Monoclinic Hf2TaNb3W2Si4 from first principles

Hf2TaNb3W2Si4 was modelled from HfTa2WSi2 (Fmm2; itself made from Ta2Si by substitution) by replacing 75% of the Ta by Nb in an ordered pattern.

How was it computed?
The DFT code relaxed the cell in r2SCAN, with the DFT code's soft PAW datasets, plane waves to 500 eV, Gaussian smearing of 0.1 eV. A copy was also relaxed with PBEsol and the machine-learned potential PET-OMAD-S.

Computing times, on virtual CPUs of a shared AMD EPYC server
Method | k-points | One run
r2SCAN | 7×6×6 | 3.3 min on 1 CPU
PBEsol | 7×6×6 | 2.5 min on 1 CPU
PET-OMAD-S | n/a | under 1 s on 1 CPU
One run is the wall time to compute the 12-atom cell from scratch, at fixed geometry with those k-points, plus any analysis of its bands, orbitals and charges, which differs between methods.

The density of states is a broadened average over interpolated bands, and can be 20% or more from the value at the Fermi level itself.

Where are the atoms?
The crystal is monoclinic, Pm (No. 6), with a = 6.182 Å, b = 5.088 Å, c = 6.191 Å, β = 90.0°. Its sites are Si 2c (0.005, 0.250, 0.504), 2c (0.504, 0.250, 0.004); Hf 1b (0.656, 1/2, 0.656), 1a (0.156, 0, 0.156); Nb 1b (0.840, 1/2, 0.167), 1a (0.340, 0, 0.667), 1b (0.166, 1/2, 0.840); Ta 1a (0.665, 0, 0.341); W 1b (0.330, 1/2, 0.328), 1a (0.828, 0, 0.827).

What does the calculation predict?
Formation energy (eV/atom): r2SCAN gives −0.533, PBEsol gives −0.549, PET-OMAD-S gives −0.547
Volume per atom (Å³): r2SCAN gives 16.23, PBEsol gives 15.98, PET-OMAD-S gives 15.99
Bulk modulus (GPa): r2SCAN gives 208, PBEsol gives 209, PET-OMAD-S gives 176
Density of states within 0.4 eV of E_F (states/eV per atom): r2SCAN gives 0.60, PBEsol gives 0.65
Shear modulus (GPa): r2SCAN gives 112, PBEsol gives 109, PET-OMAD-S gives 83

It has no band gap in r2SCAN.

What is known of its stability?
At 0 K, PBEsol finds no imaginary vibration at the zone centre.